Relaxed structures: MgTiIrZn

In MgTiIrZn, every Ti atom was replaced by Nb, Hf or Ta. Each began in the structure of MgTiIrZn, and the atoms and the lattice relaxed within its symmetry.

MgTiIrZn (F-43m), relaxed in optPBE-vdW (VASP):
{"group": "F-43m", "cell": {"a": 6.286}, "sites": [["Ir", "4c", 0.25, 0.25, 0.25], ["Mg", "4a", 0, 0, 0], ["Ti", "4b", 0, 0, 0.5], ["Zn", "4d", 0.25, 0.25, 0.75]]}

MgTiIrZn (F-43m), relaxed in optB88-vdW (VASP):
{"group": "F-43m", "cell": {"a": 6.26}, "sites": [["Ir", "4c", 0.25, 0.25, 0.25], ["Mg", "4a", 0, 0, 0], ["Ti", "4b", 0, 0, 0.5], ["Zn", "4d", 0.25, 0.25, 0.75]]}

MgTiIrZn (F-43m), relaxed in r2SCAN+rVV10 (VASP):
{"group": "F-43m", "cell": {"a": 6.213}, "sites": [["Ir", "4c", 0.25, 0.25, 0.25], ["Mg", "4a", 0, 0, 0], ["Ti", "4b", 0, 0, 0.5], ["Zn", "4d", 0.25, 0.25, 0.75]]}

MgNbIrZn (F-43m), relaxed in PBEsol (our DFT code):
{"group": "F-43m", "cell": {"a": 6.269}, "sites": [["Ir", "4c", 0.25, 0.25, 0.25], ["Mg", "4a", 0, 0, 0], ["Nb", "4b", 0, 0, 0.5], ["Zn", "4d", 0.25, 0.25, 0.75]]}

MgNbIrZn (F-43m), relaxed in optPBE-vdW (VASP):
{"group": "F-43m", "cell": {"a": 6.352}, "sites": [["Ir", "4c", 0.25, 0.25, 0.25], ["Mg", "4a", 0, 0, 0], ["Nb", "4b", 0, 0, 0.5], ["Zn", "4d", 0.25, 0.25, 0.75]]}

MgNbIrZn (F-43m), relaxed in optB88-vdW (VASP):
{"group": "F-43m", "cell": {"a": 6.33}, "sites": [["Ir", "4c", 0.25, 0.25, 0.25], ["Mg", "4a", 0, 0, 0], ["Nb", "4b", 0, 0, 0.5], ["Zn", "4d", 0.25, 0.25, 0.75]]}

MgNbIrZn (F-43m), relaxed in r2SCAN+rVV10 (VASP):
{"group": "F-43m", "cell": {"a": 6.296}, "sites": [["Ir", "4c", 0.25, 0.25, 0.25], ["Mg", "4a", 0, 0, 0], ["Nb", "4b", 0, 0, 0.5], ["Zn", "4d", 0.25, 0.25, 0.75]]}

MgNbIrZn (F-43m), relaxed in HSE06 (our DFT code):
{"group": "F-43m", "cell": {"a": 6.287}, "sites": [["Ir", "4c", 0.25, 0.25, 0.25], ["Mg", "4a", 0, 0, 0], ["Nb", "4b", 0, 0, 0.5], ["Zn", "4d", 0.25, 0.25, 0.75]]}

MgHfIrZn (F-43m), relaxed in optPBE-vdW (VASP):
{"group": "F-43m", "cell": {"a": 6.47}, "sites": [["Hf", "4b", 0, 0, 0.5], ["Ir", "4c", 0.25, 0.25, 0.25], ["Mg", "4a", 0, 0, 0], ["Zn", "4d", 0.25, 0.25, 0.75]]}

MgHfIrZn (F-43m), relaxed in optB88-vdW (VASP):
{"group": "F-43m", "cell": {"a": 6.444}, "sites": [["Hf", "4b", 0, 0, 0.5], ["Ir", "4c", 0.25, 0.25, 0.25], ["Mg", "4a", 0, 0, 0], ["Zn", "4d", 0.25, 0.25, 0.75]]}

MgHfIrZn (F-43m), relaxed in r2SCAN+rVV10 (VASP):
{"group": "F-43m", "cell": {"a": 6.392}, "sites": [["Hf", "4b", 0, 0, 0.5], ["Ir", "4c", 0.25, 0.25, 0.25], ["Mg", "4a", 0, 0, 0], ["Zn", "4d", 0.25, 0.25, 0.75]]}

MgHfIrZn (F-43m), relaxed in HSE06 (our DFT code):
{"group": "F-43m", "cell": {"a": 6.429}, "sites": [["Hf", "4b", 0, 0, 0.5], ["Ir", "4c", 0.25, 0.25, 0.25], ["Mg", "4a", 0, 0, 0], ["Zn", "4d", 0.25, 0.25, 0.75]]}

MgTaIrZn (F-43m), relaxed in optPBE-vdW (VASP):
{"group": "F-43m", "cell": {"a": 6.346}, "sites": [["Ir", "4c", 0.25, 0.25, 0.25], ["Mg", "4a", 0, 0, 0], ["Ta", "4b", 0, 0, 0.5], ["Zn", "4d", 0.25, 0.25, 0.75]]}

MgTaIrZn (F-43m), relaxed in optB88-vdW (VASP):
{"group": "F-43m", "cell": {"a": 6.324}, "sites": [["Ir", "4c", 0.25, 0.25, 0.25], ["Mg", "4a", 0, 0, 0], ["Ta", "4b", 0, 0, 0.5], ["Zn", "4d", 0.25, 0.25, 0.75]]}

MgTaIrZn (F-43m), relaxed in r2SCAN+rVV10 (VASP):
{"group": "F-43m", "cell": {"a": 6.275}, "sites": [["Ir", "4c", 0.25, 0.25, 0.25], ["Mg", "4a", 0, 0, 0], ["Ta", "4b", 0, 0, 0.5], ["Zn", "4d", 0.25, 0.25, 0.75]]}

MgHfIrZn (F-43m), held on the lattice of MgTiIrZn, relaxed in optPBE-vdW (VASP):
{"group": "F-43m", "cell": {"a": 6.286}, "sites": [["Hf", "4b", 0, 0, 0.5], ["Ir", "4c", 0.25, 0.25, 0.25], ["Mg", "4a", 0, 0, 0], ["Zn", "4d", 0.25, 0.25, 0.75]]}

MgHfIrZn (F-43m), held on the lattice of MgTiIrZn, relaxed in optB88-vdW (VASP):
{"group": "F-43m", "cell": {"a": 6.26}, "sites": [["Hf", "4b", 0, 0, 0.5], ["Ir", "4c", 0.25, 0.25, 0.25], ["Mg", "4a", 0, 0, 0], ["Zn", "4d", 0.25, 0.25, 0.75]]}

MgHfIrZn (F-43m), held on the lattice of MgTiIrZn, relaxed in r2SCAN+rVV10 (VASP):
{"group": "F-43m", "cell": {"a": 6.213}, "sites": [["Hf", "4b", 0, 0, 0.5], ["Ir", "4c", 0.25, 0.25, 0.25], ["Mg", "4a", 0, 0, 0], ["Zn", "4d", 0.25, 0.25, 0.75]]}

MgHfIrZn (F-43m), held on the lattice of MgTiIrZn, relaxed in HSE06 (our DFT code):
{"group": "F-43m", "cell": {"a": 6.227}, "sites": [["Hf", "4b", 0, 0, 0.5], ["Ir", "4c", 0.25, 0.25, 0.25], ["Mg", "4a", 0, 0, 0], ["Zn", "4d", 0.25, 0.25, 0.75]]}
